Relaxed structures: Ru2Pt

Films of Ru2Pt with (001) faces were cut to different thicknesses. Each has the bulk's composition, and bare surfaces. Indices refer to the conventional cell of the ordered crystal (Immm). On the cubic axes of the simpler crystal in which Ru and Pt aren't told apart, (001) is of the type {110}. The in-plane lattice was held at the bulk's, and all atoms relaxed.

The (001) surface of Ru2Pt (Immm), 4.1 Å film, relaxed in PBE:
3
Lattice="3.8236 0 0 0 2.7273 0 0 0 15.9027" pbc="T T F"
Ru 1.912 1.364 6.702
Pt 0 0 7.951
Ru 1.912 1.364 9.201

The (001) surface of Ru2Pt (Immm), 8.3 Å film, relaxed in PBE:
6
Lattice="3.8236 0 0 0 2.7273 0 0 0 20.038" pbc="T T F"
Ru 1.912 1.364 6.744
Pt 0 0 7.93
Ru 1.912 1.364 9.358
Ru 0 0 10.68
Pt 1.912 1.364 12.108
Ru 0 0 13.294

The (001) surface of Ru2Pt (Immm), 12.4 Å film, relaxed in PBE:
9
Lattice="3.8236 0 0 0 2.7273 0 0 0 24.1733" pbc="T T F"
Ru 1.912 1.364 6.758
Pt 0 0 7.922
Ru 1.912 1.364 9.386
Ru 0 0 10.688
Pt 1.912 1.364 12.087
Ru 0 0 13.486
Ru 1.912 1.364 14.787
Pt 0 0 16.252
Ru 1.912 1.364 17.415

The (001) surface of Ru2Pt (Immm), 16.5 Å film, relaxed in PBE:
12
Lattice="3.8236 0 0 0 2.7273 0 0 0 28.3086" pbc="T T F"
Ru 1.912 1.364 6.759
Pt 0 0 7.919
Ru 1.912 1.364 9.4
Ru 0 0 10.679
Pt 1.912 1.364 12.091
Ru 0 0 13.511
Ru 1.912 1.364 14.797
Pt 0 0 16.217
Ru 1.912 1.364 17.629
Ru 0 0 18.909
Pt 1.912 1.364 20.389
Ru 0 0 21.55
